Relaxed structures: Rb2MgCdF6

Biaxial strain was applied to Rb2MgCdF6 in the (001) plane. Positive strain is tensile. The atoms and the rest of the lattice relaxed, so that the only stress is the imposed one.

Rb2MgCdF6 (Fm-3m), relaxed in r2SCAN+SOC (our DFT code):
{"group": "Fm-3m", "cell": {"a": 8.448}, "sites": [["Cd", "4b", 0, 0, 0.5], ["F", "24e", 0, 0, 0.2365], ["Mg", "4a", 0, 0, 0], ["Rb", "8c", 0.25, 0.25, 0.25]]}

Rb2MgCdF6 (Fm-3m), relaxed in vdW-DF-C09 (SIESTA):
{"group": "Fm-3m", "cell": {"a": 8.47}, "sites": [["Cd", "4b", 0, 0, 0.5], ["F", "24e", 0, 0, 0.2373], ["Mg", "4a", 0, 0, 0], ["Rb", "8c", 0.25, 0.25, 0.25]]}

Rb2MgCdF6 (Fm-3m), +0.75% biaxial strain in the (001) plane, relaxed in r2SCAN (our DFT code):
{"group": "I4/mmm", "cell": {"a": 6.019, "c": 8.409}, "sites": [["Cd", "2b", 0, 0, 0.5], ["F", "4e", 0, 0, 0.2366], ["F", "8h", 0.2365, 0.2365, 0], ["Mg", "2a", 0, 0, 0], ["Rb", "4d", 0, 0.5, 0.25]]}

Rb2MgCdF6 (Fm-3m), +0.75% biaxial strain in the (001) plane, relaxed in PBEsol (our DFT code):
{"group": "I4/mmm", "cell": {"a": 6.019, "c": 8.409}, "sites": [["Cd", "2b", 0, 0, 0.5], ["F", "4e", 0, 0, 0.2372], ["F", "8h", 0.237, 0.237, 0], ["Mg", "2a", 0, 0, 0], ["Rb", "4d", 0, 0.5, 0.25]]}

Rb2MgCdF6 (Fm-3m), +0.75% biaxial strain in the (001) plane, relaxed in r2SCAN+SOC (our DFT code):
{"group": "I4/mmm", "cell": {"a": 6.019, "c": 8.409}, "sites": [["Cd", "2b", 0, 0, 0.5], ["F", "4e", 0, 0, 0.2366], ["F", "8h", 0.2365, 0.2365, 0], ["Mg", "2a", 0, 0, 0], ["Rb", "4d", 0, 0.5, 0.25]]}

Rb2MgCdF6 (Fm-3m), +0.75% biaxial strain in the (001) plane, relaxed in vdW-DF-C09 (SIESTA):
{"group": "I4/mmm", "cell": {"a": 6.035, "c": 8.439}, "sites": [["Cd", "2b", 0, 0, 0.5], ["F", "4e", 0, 0, 0.2373], ["F", "8h", 0.2374, 0.2374, 0], ["Mg", "2a", 0, 0, 0], ["Rb", "4d", 0, 0.5, 0.25]]}

Rb2MgCdF6 (Fm-3m), +1.5% biaxial strain in the (001) plane, relaxed in r2SCAN (our DFT code):
{"group": "I4/mmm", "cell": {"a": 6.063, "c": 8.372}, "sites": [["Cd", "2b", 0, 0, 0.5], ["F", "4e", 0, 0, 0.2367], ["F", "8h", 0.2365, 0.2365, 0], ["Mg", "2a", 0, 0, 0], ["Rb", "4d", 0, 0.5, 0.25]]}

Rb2MgCdF6 (Fm-3m), +1.5% biaxial strain in the (001) plane, relaxed in PBEsol (our DFT code):
{"group": "I4/mmm", "cell": {"a": 6.064, "c": 8.371}, "sites": [["Cd", "2b", 0, 0, 0.5], ["F", "4e", 0, 0, 0.2373], ["F", "8h", 0.237, 0.237, 0], ["Mg", "2a", 0, 0, 0], ["Rb", "4d", 0, 0.5, 0.25]]}

Rb2MgCdF6 (Fm-3m), +1.5% biaxial strain in the (001) plane, relaxed in r2SCAN+SOC (our DFT code):
{"group": "I4/mmm", "cell": {"a": 6.063, "c": 8.372}, "sites": [["Cd", "2b", 0, 0, 0.5], ["F", "4e", 0, 0, 0.2368], ["F", "8h", 0.2365, 0.2365, 0], ["Mg", "2a", 0, 0, 0], ["Rb", "4d", 0, 0.5, 0.25]]}

Rb2MgCdF6 (Fm-3m), +1.5% biaxial strain in the (001) plane, relaxed in vdW-DF-C09 (SIESTA):
{"group": "I4/mmm", "cell": {"a": 6.079, "c": 8.404}, "sites": [["Cd", "2b", 0, 0, 0.5], ["F", "4e", 0, 0, 0.2374], ["F", "8h", 0.2375, 0.2375, 0], ["Mg", "2a", 0, 0, 0], ["Rb", "4d", 0, 0.5, 0.25]]}

Rb2MgCdF6 (Fm-3m), +2.25% biaxial strain in the (001) plane, relaxed in r2SCAN (our DFT code):
{"group": "I4/mmm", "cell": {"a": 6.108, "c": 8.336}, "sites": [["Cd", "2b", 0, 0, 0.5], ["F", "4e", 0, 0, 0.2369], ["F", "8h", 0.2365, 0.2365, 0], ["Mg", "2a", 0, 0, 0], ["Rb", "4d", 0, 0.5, 0.25]]}

Rb2MgCdF6 (Fm-3m), +2.25% biaxial strain in the (001) plane, relaxed in PBEsol (our DFT code):
{"group": "I4/mmm", "cell": {"a": 6.109, "c": 8.335}, "sites": [["Cd", "2b", 0, 0, 0.5], ["F", "4e", 0, 0, 0.2375], ["F", "8h", 0.237, 0.237, 0], ["Mg", "2a", 0, 0, 0], ["Rb", "4d", 0, 0.5, 0.25]]}

Rb2MgCdF6 (Fm-3m), +2.25% biaxial strain in the (001) plane, relaxed in r2SCAN+SOC (our DFT code):
{"group": "I4/mmm", "cell": {"a": 6.108, "c": 8.336}, "sites": [["Cd", "2b", 0, 0, 0.5], ["F", "4e", 0, 0, 0.2369], ["F", "8h", 0.2365, 0.2365, 0], ["Mg", "2a", 0, 0, 0], ["Rb", "4d", 0, 0.5, 0.25]]}

Rb2MgCdF6 (Fm-3m), +2.25% biaxial strain in the (001) plane, relaxed in vdW-DF-C09 (SIESTA):
{"group": "I4/mmm", "cell": {"a": 6.124, "c": 8.368}, "sites": [["Cd", "2b", 0, 0, 0.5], ["F", "4e", 0, 0, 0.2377], ["F", "8h", 0.2374, 0.2374, 0], ["Mg", "2a", 0, 0, 0], ["Rb", "4d", 0, 0.5, 0.25]]}

Rb2MgCdF6 (Fm-3m), +2.25% biaxial strain in the (001) plane, other dimensions held, relaxed in r2SCAN (our DFT code):
{"group": "I4/mmm", "cell": {"a": 6.108, "c": 8.448}, "sites": [["Cd", "2b", 0, 0, 0.5], ["F", "4e", 0, 0, 0.2369], ["F", "8h", 0.2366, 0.2366, 0], ["Mg", "2a", 0, 0, 0], ["Rb", "4d", 0, 0.5, 0.25]]}

Rb2MgCdF6 (Fm-3m), +2.25% biaxial strain in the (001) plane, other dimensions held, relaxed in PBEsol (our DFT code):
{"group": "I4/mmm", "cell": {"a": 6.109, "c": 8.449}, "sites": [["Cd", "2b", 0, 0, 0.5], ["F", "4e", 0, 0, 0.2375], ["F", "8h", 0.2372, 0.2372, 0], ["Mg", "2a", 0, 0, 0], ["Rb", "4d", 0, 0.5, 0.25]]}

Rb2MgCdF6 (Fm-3m), +2.25% biaxial strain in the (001) plane, other dimensions held, relaxed in r2SCAN+SOC (our DFT code):
{"group": "I4/mmm", "cell": {"a": 6.108, "c": 8.448}, "sites": [["Cd", "2b", 0, 0, 0.5], ["F", "4e", 0, 0, 0.2369], ["F", "8h", 0.2366, 0.2366, 0], ["Mg", "2a", 0, 0, 0], ["Rb", "4d", 0, 0.5, 0.25]]}

Rb2MgCdF6 (Fm-3m), +2.25% biaxial strain in the (001) plane, other dimensions held, relaxed in vdW-DF-C09 (SIESTA):
{"group": "I4/mmm", "cell": {"a": 6.124, "c": 8.471}, "sites": [["Cd", "2b", 0, 0, 0.5], ["F", "4e", 0, 0, 0.2377], ["F", "8h", 0.2375, 0.2375, 0], ["Mg", "2a", 0, 0, 0], ["Rb", "4d", 0, 0.5, 0.25]]}
